Trigonal NbWSeSTe2 from first principles

This crystal was modelled from NbWS2Te2 (P3m1; itself made from WS2 by substitution) by making a 1 + 1 superlattice of S and Se (0001) planes.

We optimised the atoms and lattice with plane-wave PBE+D3(BJ) in VASP, keeping the symmetry.

Computing times, on virtual CPUs of a shared server
Method | k-points | One run
PBE+D3(BJ) (VASP) | 12×12×3 | 2.1 min on 1 CPU
r2SCAN+rVV10 (VASP) | 12×12×3 | 6.7 min on 1 CPU
One run is the wall time to compute the 6-atom cell from scratch, at fixed geometry with those k-points, plus any analysis of its bands, orbitals and charges, which differs between methods.

The density of states is a broadened average over interpolated bands, and can be 20% or more from the value at the Fermi level itself. The orbitals' densities at the program's own Fermi level add up to more than the PBE+D3(BJ) density of states. Two such values in three are over 10% too low, and some by half. The formation energy's elemental references include the S8 molecule. The k-mesh alone can make changes of about 3% in the density of states, so its trend here is hardly resolved.

Property | PBE+D3(BJ)
Formation energy (eV/atom) | −0.536
Volume per atom (Å³) | 21.94
Density of states within 0.4 eV of E_F (states/eV per atom) | 0.46

It has no band gap in PBE+D3(BJ), and the states at the Fermi level are mainly Nb d.

data_NbWSeSTe2
_symmetry_space_group_name_H-M 'P3m1'
_symmetry_Int_Tables_number 156
_cell_length_a 3.428
_cell_length_b 3.428
_cell_length_c 12.938
_cell_angle_alpha 90
_cell_angle_beta 90
_cell_angle_gamma 120
loop_
_atom_site_label
_atom_site_fract_x
_atom_site_fract_y
_atom_site_fract_z
Se1 0.6667 0.3333 0.8777
S1 0.3333 0.6667 0.3791
Nb1 0.6667 0.3333 0.2667
Te1 0.6667 0.3333 0.6084
Te2 0.3333 0.6667 0.1148
W1 0.3333 0.6667 0.7533